Tetragonal Ba2Cu3Se2O2 from first principles

The starting structure is a calculated one from the Alexandria database (agm004487093).

How was it computed?
PBEsol: plane-wave DFT, gave the structure
MACE-MPA-0: machine-learned potential, relaxed for itself
r2SCAN: meta-GGA DFT, relaxed for itself

Computing times, on virtual CPUs of a shared AMD EPYC server
Method | k-points | One run
PBEsol | 7×7×7 | 39 s on 1 CPU
r2SCAN | 7×7×7 | 34 s on 1 CPU
HSE06 | 7×7×7 | 47 s on 8 CPUs
MACE-MPA-0 | n/a | under 1 s on 1 CPU
One run is the wall time to compute the 9-atom cell from scratch, at fixed geometry with those k-points, plus any analysis of its bands, orbitals and charges, which differs between methods.

The density of states is a broadened average over interpolated bands, and can be 20% or more from the value at the Fermi level itself.

What does the calculation predict?
Property | PBEsol | MACE-MPA-0 | r2SCAN
Formation energy (eV/atom) | −1.322 | −1.297 | −1.452
Volume per atom (Å³) | 17.79 | 18.90 | 18.50
Bulk modulus (GPa) | 71 | n/a | 69
Density of states at E_F (states/eV per atom) | 0.24 | n/a | 0.26

It has no band gap in PBEsol, and the states at the Fermi level are mainly Cu d and Se p. It has none in HSE06 either.

What has been measured?
The measured lattice constant a is 4.0885 Å (quoted by Blandy et al., 2018), while PBEsol gives 4.024 Å. The measured lattice constant c is 19.6887 Å (quoted by Blandy et al., 2018), while PBEsol gives 19.776 Å.

What is known of its stability?
At 0 K, PBEsol finds no imaginary vibration at the zone centre, though MACE-MPA-0 finds it unstable, with imaginary vibration at the zone centre (down to 56i cm⁻¹).

Where are the atoms?
data_Ba2Cu3Se2O2
_symmetry_space_group_name_H-M 'I4/mmm'
_symmetry_Int_Tables_number 139
_cell_length_a 4.024
_cell_length_b 4.024
_cell_length_c 19.776
_cell_angle_alpha 90
_cell_angle_beta 90
_cell_angle_gamma 90
loop_
_atom_site_label
_atom_site_fract_x
_atom_site_fract_y
_atom_site_fract_z
O1 0 0.5 0
Cu1 0 0 0
Cu2 0 0.5 0.25
Se1 0 0 0.1781
Ba1 0 0 0.4109